Computed properties of K4Au2AsP (Amm2)

K4Au2AsP was modelled from K2AgAs (C2221) by replacing 50% of the As by P in an ordered pattern, then replacing Ag by Au.

r2SCAN: meta-GGA DFT (VASP), gave the structure
HSE06@PBE: hybrid DFT (GPAW), at the r2SCAN geometry
PBE: plane-wave DFT (VASP), relaxed for itself
SevenNet-0: machine-learned potential, relaxed for itself

Computing times, on virtual CPUs of a shared server
Method | k-points | One run
r2SCAN (VASP) | 6×6×6 | not given
PBE (VASP) | 6×6×6 | not given
HSE06@PBE (GPAW) | 4×4×4 | 3.9 min on 6 CPUs
SevenNet-0 | n/a | under 1 s on 1 CPU
One run is the wall time to compute the 8-atom cell from scratch, at fixed geometry with those k-points, plus any analysis of its bands, orbitals and charges, which differs between methods.

The formation energy's elemental references include orthorhombic P.

Property | r2SCAN | HSE06@PBE | PBE | SevenNet-0
Band gap (eV) | 1.18 | 1.49 | 0.97 | n/a
Formation energy (eV/atom) | −0.617 | n/a | −0.515 | −0.523
Volume per atom (Å³) | 28.72 | n/a | 29.97 | 30.07
Bulk modulus (GPa) | n/a | n/a | n/a | 17
Harmonic-mean electron mass (m_e) | 0.311 | n/a | 0.334 | n/a

In r2SCAN the gap is nearly direct; the valence edge is mainly Au d, As p and P p; the conduction edge is mainly Au p.

At 0 K, SevenNet-0 finds no imaginary vibration in a supercell of 64 atoms.

The crystal is orthorhombic (Amm2). Its primitive cell in POSCAR format:
K4Au2AsP
1.0
-3.7515 -4.9312 0
3.7515 -4.9312 0
0 0 6.2095
K P As Au
4 1 1 2
Direct
0.3195 0.025 0.5
0.6777 0.9797 0
0.0203 0.3223 0
0.975 0.6805 0.5
0.7505 0.2495 0.5
0.2443 0.7557 0
0.5063 0.4937 0.7476
0.5063 0.4937 0.2524